BaIn2SnO6 (R3)

BaIn2SnO6 was derived from CaIn2SnO6 (R3) by replacing Ca by Ba.

Method
We optimised the atoms and lattice with plane-wave r2SCAN in our DFT code, keeping the symmetry. We then ran the hybrid HSE06 (our DFT code) on the result. For comparison we relaxed it with PBEsol (our DFT code).

Computing times, on virtual CPUs of a shared AMD EPYC server
Method | k-points | One run
r2SCAN (our DFT code) | 6×6×6 | 76 s on 1 CPU
PBEsol (our DFT code) | 6×6×6 | 50 s on 1 CPU
r2SCAN+D3(BJ) (our DFT code) | 6×6×6 | 47 s on 1 CPU
v2-sregTM (VASP) | 6×6×6 | not given
HSE06 (our DFT code) | 3×3×3 | 41 s on 1 CPU
HISS (our DFT code) | 3×3×3 | 51 s on 1 CPU
One run is the wall time to compute the 10-atom cell from scratch, at fixed geometry with those k-points, plus any analysis of its bands, orbitals and charges, which differs between methods.

Structure
The crystal is trigonal (R3). Its primitive cell in JSON:
{"lattice_angstrom": [[-5.0377, -2.8416, 1.6406], [-5.0377, 2.8416, 1.6406], [-5.0377, 0.0, -3.2812]], "species": ["O", "O", "O", "O", "O", "O", "Ba", "In", "In", "Sn"], "fractional": [[0.5436, 0.8784, 0.2077], [0.8784, 0.2077, 0.5436], [0.2077, 0.5436, 0.8784], [0.4788, 0.0858, 0.6019], [0.0858, 0.6019, 0.4788], [0.6019, 0.4788, 0.0858], [0.0252, 0.0252, 0.0252], [0.7927, 0.7927, 0.7927], [0.2801, 0.2801, 0.2801], [0.4844, 0.4844, 0.4844]]}

Properties
Property | Method and value
Band gap (eV) | r2SCAN gives 1.75, HSE06 gives 2.66, PBEsol gives 1.12
Formation energy (eV/atom) | r2SCAN gives −2.047, PBEsol gives −1.882
Volume per atom (Å³) | r2SCAN gives 14.09, PBEsol gives 14.04
Mean static permittivity | r2SCAN gives 13.0
Bulk modulus (GPa) | PBEsol gives 132

In r2SCAN the gap is indirect; the valence edge is mainly O p; the conduction edge is mainly In s and O s. The hybrid HISS in our DFT code disagrees on the band gap, giving 3.56 eV.

Stability
At 0 K, r2SCAN finds no imaginary vibration at the zone centre.